Monoclinic VW3MoCN4 from first principles

VW3MoCN4 was modelled from VW3MoN5 (Cm; itself made from WN by substitution) by replacing 20% of the N by C in an ordered pattern.

r2SCAN: meta-GGA DFT (VASP), gave the structure
PBEsol: plane-wave DFT (VASP), relaxed for itself
SevenNet-l3i5: machine-learned potential, relaxed for itself

Computing times, on virtual CPUs of a shared Intel Xeon server
Method | k-points | One run
r2SCAN (VASP) | 10×5×10 | 4.3 min on 4 CPUs
PBEsol (VASP) | 10×5×10 | 3.6 min on 2 CPUs
r2SCAN+rVV10 (VASP) | 10×5×10 | 6 min on 4 CPUs
SevenNet-l3i5 | n/a | under 1 s on 1 CPU
One run is the wall time to compute the 10-atom cell from scratch, at fixed geometry with those k-points, plus any analysis of its bands, orbitals and charges, which differs between methods.

The formation energy's elemental references include diamond-cubic C. The density of states is a broadened average over interpolated bands, and can be 20% or more from the value at the Fermi level itself.

Property | r2SCAN | PBEsol | SevenNet-l3i5
Formation energy (eV/atom) | −0.541 | −0.617 | −0.407
Volume per atom (Å³) | 9.94 | 9.78 | 10.11
Bulk modulus (GPa) | n/a | n/a | 340
Density of states within 0.4 eV of E_F (states/eV per atom) | 0.45 | 0.44 | n/a

It has no band gap in r2SCAN, and the states at the Fermi level are mainly W d, V d and Mo d. Local-orbital LDA in the program SIESTA disagrees on the formation energy, giving −0.978 eV/atom.

At 0 K, SevenNet-l3i5 finds no imaginary vibration in a supercell of 20 atoms. Its r2SCAN energy of mixing from VW3MoN5 and VW3MoC5 in the Cm structure is −93 meV/atom.

Monoclinic, Cm (No. 8), with a = 12.284 Å, b = 2.864 Å, c = 5.681 Å, β = 95.8°
C 2a (0.5331, 0, 0.130)
N 2a (0.1388, 0, 0.538), 2a (0.7342, 0, 0.932), 2a (0.3315, 0, 0.335), 2a (0.9293, 0, 0.732)
V 2a (0.3012, 0, 0.700)
Mo 2a (0.4978, 0, 0.501)
W 2a (0.1013, 0, 0.899), 2a (0.6995, 0, 0.304), 2a (0.9000, 0, 0.096)